Relaxed structures: SrAu2AgAl2

The outermost plane of Ag on both faces of a (11-20) film of SrAu2AgAl2 was replaced by Li, Mg or Cd. The film has 24 atoms in its cell. They relaxed, at the in-plane lattice that an earlier step gave it.

A (11-20) film of SrAu2AgAl2, about 9 Å thick, relaxed in PBEsol (VASP):
24
Lattice="7.3658 0 0 0 7.6365 0 0 0 19.614" pbc="T T F"
Al 2.65 1.237 6.477
Au 5.188 1.293 6.532
Sr 0 3.818 6.515
Ag 3.683 3.818 6.456
Au 2.178 6.344 6.532
Al 4.716 6.4 6.477
Sr 0 0 8.62
Au 2.141 2.511 8.674
Al 4.899 2.561 8.691
Al 2.466 5.076 8.691
Au 5.225 5.126 8.674
Ag 3.683 0 8.822
Ag 3.683 3.818 10.792
Al 2.466 1.258 10.923
Au 5.225 1.308 10.94
Au 2.141 6.329 10.94
Al 4.899 6.379 10.923
Sr 0 3.818 10.994
Sr 0 0 13.099
Au 2.178 2.526 13.082
Al 4.716 2.582 13.137
Al 2.65 5.055 13.137
Au 5.188 5.111 13.082
Ag 3.683 0 13.158

A (11-20) film of SrAu2AgAl2, about 9 Å thick, with Li for the outermost Ag, relaxed in PBEsol (VASP):
24
Lattice="7.3658 0 0 0 7.6365 0 0 0 19.7013" pbc="T T F"
Li 3.683 3.818 6.421
Al 2.641 1.128 6.525
Al 4.725 6.508 6.525
Au 5.165 1.395 6.602
Sr 0 3.818 6.589
Au 2.201 6.242 6.602
Au 2.176 2.512 8.641
Au 5.19 5.125 8.641
Sr 0 0 8.676
Al 4.918 2.561 8.787
Al 2.448 5.076 8.787
Ag 3.683 0 8.885
Ag 3.683 3.818 10.817
Al 2.448 1.257 10.914
Al 4.918 6.379 10.914
Sr 0 3.818 11.025
Au 5.19 1.306 11.06
Au 2.176 6.33 11.06
Sr 0 0 13.112
Au 2.201 2.424 13.099
Au 5.165 5.213 13.099
Al 4.725 2.69 13.176
Al 2.641 4.946 13.176
Li 3.683 0 13.281

A (11-20) film of SrAu2AgAl2, about 9 Å thick, with Mg for the outermost Ag, relaxed in PBEsol (VASP):
24
Lattice="7.3658 0 0 0 7.6365 0 0 0 19.7013" pbc="T T F"
Mg 3.683 3.818 6.407
Al 2.58 1.101 6.505
Al 4.786 6.535 6.505
Au 5.135 1.423 6.589
Sr 0 3.818 6.568
Au 2.231 6.214 6.589
Au 2.169 2.536 8.624
Au 5.197 5.1 8.624
Sr 0 0 8.657
Al 4.956 2.534 8.829
Al 2.409 5.102 8.829
Ag 3.683 0 8.852
Ag 3.683 3.818 10.85
Al 2.409 1.284 10.872
Al 4.956 6.353 10.872
Sr 0 3.818 11.045
Au 5.197 1.282 11.077
Au 2.169 6.355 11.077
Sr 0 0 13.134
Au 2.231 2.396 13.113
Au 5.135 5.241 13.113
Al 4.786 2.717 13.196
Al 2.58 4.919 13.196
Mg 3.683 0 13.295

A (11-20) film of SrAu2AgAl2, about 9 Å thick, with Cd for the outermost Ag, relaxed in PBEsol (VASP):
24
Lattice="7.3658 0 0 0 7.6365 0 0 0 19.7013" pbc="T T F"
Cd 3.683 3.818 6.242
Al 2.588 1.169 6.525
Al 4.777 6.467 6.525
Au 5.17 1.347 6.581
Sr 0 3.818 6.561
Au 2.196 6.29 6.581
Sr 0 0 8.658
Au 2.144 2.533 8.675
Au 5.222 5.103 8.675
Ag 3.683 0 8.846
Al 4.926 2.542 8.786
Al 2.44 5.095 8.786
Al 2.44 1.277 10.916
Ag 3.683 3.818 10.856
Al 4.926 6.36 10.916
Au 5.222 1.285 11.026
Sr 0 3.818 11.043
Au 2.144 6.352 11.026
Sr 0 0 13.14
Au 2.196 2.471 13.12
Au 5.17 5.165 13.12
Al 4.777 2.649 13.177
Al 2.588 4.987 13.177
Cd 3.683 0 13.459
